Relaxed structures: Ba2Au4GaGe3

One point defect at a time was put into Ba2Au4GaGe3: Ba vacancy; H interstitial. The perfect cell has 30 atoms. Its lattice was held, and the atoms relaxed.

Ba2Au4GaGe3 (P-4m2), relaxed in r2SCAN:
{"group": "P-4m2", "cell": {"a": 4.624, "c": 10.622}, "sites": [["Au", "1a", 0, 0, 0], ["Au", "1b", 0.5, 0.5, 0], ["Au", "2g", 0, 0.5, 0.3769], ["Ba", "2g", 0, 0.5, 0.7518], ["Ga", "1c", 0.5, 0.5, 0.5], ["Ge", "1d", 0, 0, 0.5], ["Ge", "2g", 0, 0.5, 0.1267]]}

A neutral Ba vacancy in Ba2Au4GaGe3 (P-4m2), 30-atom cell, relaxed in r2SCAN:
29
Lattice="4.6237 4.6237 0 -4.6237 9.2473 0 0 0 10.6225" pbc="T T T"
Au 0 0.08 0.044
Au 0 4.544 0.044
Au 0 9.247 0.008
Au 2.232 2.309 0.055
Au 2.392 6.938 0.055
Ge 2.312 4.624 1.349
Ge -2.292 4.613 1.363
Ge -2.332 9.258 1.363
Ba 0.015 6.92 2.64
Ba -0.015 11.575 2.64
Au -2.313 4.634 3.997
Au 2.312 4.624 3.978
Au -2.31 9.237 3.997
Ga 2.209 2.305 5.228
Ga 2.415 6.943 5.228
Ge 0.004 0.058 5.251
Ge -0.004 4.565 5.251
Ga -2.312 6.935 5.31
Ge 0 9.247 5.312
Au 0.029 6.905 6.587
Au -0.029 11.59 6.587
Au 0 2.312 6.655
Ba 2.312 4.624 7.975
Ba -2.296 9.239 7.978
Ba 2.296 9.256 7.978
Ge 0 2.312 9.279
Ge 0.024 6.907 9.34
Ge -0.024 11.588 9.34
Au -2.312 6.935 10.615

A neutral Ba vacancy in Ba2Au4GaGe3 (P-4m2), 30-atom cell, relaxed in PBEsol:
29
Lattice="4.5736 4.5736 0 -4.5736 9.1472 0 0 0 10.5227" pbc="T T T"
Au -0.001 0.066 0.032
Au 2.22 2.287 0.042
Au 0.001 4.508 0.032
Au -2.287 6.86 0.001
Au 2.354 6.86 0.042
Au 0 9.147 0.011
Ge 2.287 4.574 1.346
Ge -2.268 4.562 1.355
Ge -2.306 9.159 1.355
Ba 0.01 6.849 2.616
Ba -0.01 11.446 2.616
Au -2.29 4.588 3.946
Au 2.287 4.574 3.927
Au -2.284 9.133 3.946
Ge 0.003 0.044 5.207
Ga 2.214 2.279 5.194
Ge -0.003 4.53 5.207
Ga 2.36 6.868 5.194
Ga -2.287 6.86 5.272
Ge 0 9.147 5.265
Au 0 2.287 6.592
Au 0.024 6.835 6.558
Au -0.024 11.459 6.558
Ba 2.287 4.574 7.894
Ba -2.273 9.139 7.903
Ba 2.273 9.155 7.903
Ge 0 2.287 9.178
Ge 0.023 6.835 9.23
Ge -0.023 11.46 9.23

A neutral H interstitial in Ba2Au4GaGe3 (P-4m2), 30-atom cell, relaxed in r2SCAN:
31
Lattice="4.6237 4.6237 0 -4.6237 9.2473 0 0 0 10.6225" pbc="T T T"
Ge 2.312 4.671 1.236
Ge -2.306 9.226 1.297
Ge 2.303 9.246 1.339
Ba 0.02 2.316 2.617
Ba 0.009 6.917 2.58
Ba -0.031 11.552 2.619
H 2.311 2.84 3.858
Au 2.305 4.746 3.931
Au -2.3 9.102 3.937
Au 2.308 9.229 3.968
Ge 0.019 0.022 5.274
Ge -0.013 4.647 5.292
Ga -2.3 6.874 5.314
Ga 2.3 6.945 5.302
Ge -0.002 9.225 5.284
Ga -2.315 11.33 5.409
Au 0.002 2.34 6.566
Au -0.009 6.937 6.617
Au 0.006 11.578 6.559
Ba 2.316 4.614 7.936
Ba -2.307 9.211 7.985
Ba 2.304 9.238 7.951
Ge 0.006 2.283 9.214
Ge -0.005 11.544 9.224
Ge 0.001 6.92 9.262
Au 2.313 2.324 10.597
Au -0.031 4.577 10.569
Au -2.338 6.912 10.604
Au 2.339 6.985 10.573
Au -4.611 9.221 10.571
Au 0.019 9.242 10.595

A neutral H interstitial in Ba2Au4GaGe3 (P-4m2), 30-atom cell, relaxed in PBEsol:
31
Lattice="4.5736 4.5736 0 -4.5736 9.1472 0 0 0 10.5227" pbc="T T T"
Ge 2.286 4.618 1.245
Ge -2.281 9.142 1.306
Ge 2.28 9.156 1.331
Ba -0.004 2.28 2.594
Ba 0.009 6.845 2.565
Ba -0.006 11.425 2.595
H 2.284 2.787 3.715
Au 2.277 4.64 3.893
Au -2.275 9.05 3.909
Au 2.286 9.13 3.921
Ge 0.01 0.009 5.229
Ge -0.011 4.587 5.242
Ga 2.271 6.85 5.242
Ge 0.004 9.124 5.237
Ga -2.272 6.816 5.26
Ga -2.287 11.28 5.363
Au -0.009 2.302 6.523
Au 0.012 11.444 6.524
Au -0.004 6.858 6.571
Ba 2.287 4.563 7.869
Ba -2.282 9.119 7.896
Ba 2.282 9.137 7.87
Ge 0.005 2.25 9.125
Ge -0.003 11.414 9.136
Ge -0.001 6.838 9.167
Au 2.287 2.299 10.502
Au -0.026 4.524 10.48
Au -2.303 6.855 10.501
Au 2.304 6.912 10.471
Au -4.559 9.118 10.479
Au 0.012 9.136 10.496
